Relaxed structures: La6GaSb2

The outermost plane of La on both faces of a (10-10) film of La6GaSb2 was replaced by Y, Ce or Lu. The film has 18 atoms in its cell. They relaxed, at the in-plane lattice that an earlier step gave it.

A (10-10) film of La6GaSb2, about 15 Å thick (on the ordered crystal's own axes), relaxed in PBEsol:
18
Lattice="8.5143 0 0 0 4.3725 0 0 0 26.7076" pbc="T T F"
La 6.164 0 6.887
La 3.049 2.186 7.368
Sb 8.355 2.186 7.517
Ga 4.023 0 9.208
La 0.766 0 9.72
La 6.134 2.186 9.885
La 3.405 2.186 11.365
Sb 0.152 2.186 12.137
La 6.268 0 12.929
La 2.01 0 13.779
Sb 4.409 2.186 14.571
La 7.662 2.186 15.342
La 1.877 2.186 16.822
La 5.023 0 16.988
Ga 8.28 0 17.499
Sb 4.098 2.186 19.19
La 7.306 2.186 19.34
La 1.907 0 19.82

A (10-10) film of La6GaSb2, about 15 Å thick (on the ordered crystal's own axes), relaxed in r2SCAN:
18
Lattice="8.5143 0 0 0 4.3725 0 0 0 26.7076" pbc="T T F"
La 6.183 0 6.637
La 3.043 2.186 7.004
Sb 8.378 2.186 7.358
Ga 3.979 0 8.916
La 0.793 0 9.601
La 6.113 2.186 9.72
La 3.45 2.186 11.223
Sb 0.14 2.186 12.083
La 6.237 0 12.912
La 1.98 0 13.795
Sb 4.397 2.186 14.625
La 7.707 2.186 15.485
La 1.856 2.186 16.987
La 5.051 0 17.106
Ga 8.236 0 17.792
Sb 4.121 2.186 19.349
La 7.3 2.186 19.703
La 1.926 0 20.07

A (10-10) film of La6GaSb2, about 15 Å thick (on the ordered crystal's own axes), with Y for the outermost La, relaxed in PBEsol:
18
Lattice="8.5143 0 0 0 4.3725 0 0 0 25.9338" pbc="T T F"
Y 6.288 0 6.748
La 3.07 2.186 6.908
Sb 8.355 2.186 7.134
Ga 3.998 0 8.782
La 0.754 0 9.344
La 6.111 2.186 9.511
La 3.387 2.186 10.973
Sb 0.123 2.186 11.759
La 6.228 0 12.528
La 1.971 0 13.406
Sb 4.38 2.186 14.175
La 7.645 2.186 14.961
La 1.854 2.186 16.423
La 5.012 0 16.589
Ga 8.255 0 17.152
Sb 4.098 2.186 18.8
La 7.327 2.186 19.026
Y 2.031 0 19.186

A (10-10) film of La6GaSb2, about 15 Å thick (on the ordered crystal's own axes), with Y for the outermost La, relaxed in r2SCAN:
18
Lattice="8.5143 0 0 0 4.3725 0 0 0 25.9338" pbc="T T F"
Y 6.315 0 6.521
La 3.067 2.186 6.538
Sb 8.39 2.186 6.964
Ga 3.944 0 8.483
La 0.777 0 9.228
La 6.088 2.186 9.34
La 3.432 2.186 10.822
Sb 0.11 2.186 11.706
La 6.192 0 12.503
La 1.935 0 13.431
Sb 4.368 2.186 14.227
La 7.689 2.186 15.112
La 1.83 2.186 16.594
La 5.034 0 16.706
Ga 8.201 0 17.451
Sb 4.133 2.186 18.969
Y 2.058 0 19.412
La 7.324 2.186 19.396

A (10-10) film of La6GaSb2, about 15 Å thick (on the ordered crystal's own axes), with Ce for the outermost La, spin-polarized, relaxed in PBEsol:
18
Lattice="8.5143 0 0 0 4.3725 0 0 0 25.9338" pbc="T T F"
Ce 6.208 0 6.566
La 3.102 2.186 6.927
Sb 8.373 2.186 7.117
Ga 3.989 0 8.817
La 0.767 0 9.342
La 6.111 2.186 9.458
La 3.394 2.186 10.985
Sb 0.124 2.186 11.742
La 6.246 0 12.541
La 1.989 0 13.393
Sb 4.381 2.186 14.192
La 7.651 2.186 14.949
La 1.854 2.186 16.476
La 5.024 0 16.591
Ga 8.246 0 17.117
Sb 4.116 2.186 18.817
La 7.359 2.186 19.007
Ce 1.951 0 19.368

A (10-10) film of La6GaSb2, about 15 Å thick (on the ordered crystal's own axes), with Lu for the outermost La, relaxed in PBEsol:
18
Lattice="8.5143 0 0 0 4.3725 0 0 0 25.9338" pbc="T T F"
Lu 6.293 0 6.87
La 3.088 2.186 6.879
Sb 8.349 2.186 7.122
Ga 3.978 0 8.777
La 0.756 0 9.337
La 6.11 2.186 9.522
La 3.39 2.186 10.976
Sb 0.124 2.186 11.758
La 6.226 0 12.527
La 1.969 0 13.407
Sb 4.381 2.186 14.176
La 7.647 2.186 14.957
La 1.853 2.186 16.411
La 5.013 0 16.596
Ga 8.236 0 17.156
Sb 4.092 2.186 18.812
Lu 2.036 0 19.064
La 7.345 2.186 19.055

A (10-10) film of La6GaSb2, about 15 Å thick (on the ordered crystal's own axes), with Lu for the outermost La, relaxed in r2SCAN:
18
Lattice="8.5143 0 0 0 4.3725 0 0 0 25.9338" pbc="T T F"
La 3.076 2.186 6.527
Lu 6.303 0 6.662
Sb 8.363 2.186 6.939
Ga 3.934 0 8.477
La 0.776 0 9.212
La 6.096 2.186 9.365
La 3.439 2.186 10.824
Sb 0.124 2.186 11.704
La 6.203 0 12.504
La 1.946 0 13.429
Sb 4.382 2.186 14.23
La 7.696 2.186 15.11
La 1.838 2.186 16.569
La 5.033 0 16.722
Ga 8.191 0 17.456
Sb 4.106 2.186 18.995
Lu 2.046 0 19.272
La 7.333 2.186 19.407
